InScBrI3 (P1)

This crystal was derived from AuGaBrI3 (P1) by replacing Ga by Sc, then replacing Au by In.

How was it computed?
Our DFT code relaxed the cell in r2SCAN+rVV10, with our DFT code's soft PAW datasets, plane waves to 500 eV, Gaussian smearing of 0.02 eV. That geometry also served for the hybrid HSE06 (our DFT code).

Computing times, on virtual CPUs of a shared Intel Xeon server
Method | k-points | One run
r2SCAN+rVV10 (our DFT code) | 4×5×4 | 2.7 min on 2 CPUs
r2SCAN+rVV10 (VASP) | 4×5×4 | not given
r2SCAN (VASP) | 4×5×4 | not given
MGGAC (VASP) | 4×5×4 | not given
HSE06 (our DFT code) | 3×3×2 | 3 min on 1 CPU
r2SCAN0+SOC (our DFT code) | 3×3×2 | 7.5 min on 4 CPUs
One run is the wall time to compute the 6-atom cell from scratch, at fixed geometry with those k-points, plus any analysis of its bands, orbitals and charges, which differs between methods.

An atom moved by 1.5 Å as the cell relaxed, so its bonds may not be those that it was built with. The cell's proportions changed by 84% as it relaxed. To within 0.02 Å, the relaxed crystal has the higher symmetry Cm. In a test of crystals so near a higher symmetry, about one in twenty had stopped over 1 meV per atom short of its minimum. Spin-orbit coupling is left out of the properties listed below, though the crystal holds I. The formation energy's elemental references include the Br2 molecule and the I2 molecule.

Where are the atoms?
The crystal is triclinic (P1). Its primitive cell in JSON:
{"lattice_angstrom": [[1.6557, -0.2788, -6.4914], [-7.18, 1.4044, 1.068], [1.3826, 4.96, 2.7743]], "species": ["Sc", "Br", "I", "I", "I", "In"], "fractional": [[0.8513, 0.3696, 0.4716], [0.4412, 0.3758, 0.2662], [0.2887, 0.7118, 0.6899], [0.8105, 0.3708, 0.9509], [0.8244, 0.9896, 0.4578], [0.1208, 0.8931, 0.106]]}

What does the calculation predict?
Property | r2SCAN+rVV10 | HSE06
Band gap (eV) | 1.94 | 2.55
Formation energy (eV/atom) | −1.361 | n/a
Volume per atom (Å³) | 39.25 | n/a
Harmonic-mean electron mass (m_e) | 2.690 | n/a

In r2SCAN+rVV10 the gap is indirect; the valence edge is mainly I p and In s; the conduction edge is mainly Sc d. r2SCAN0 typically makes a semiconductor's gap 0.7 eV too wide. The hybrid r2SCAN0+SOC in our DFT code disagrees on the band gap, giving 3.35 eV.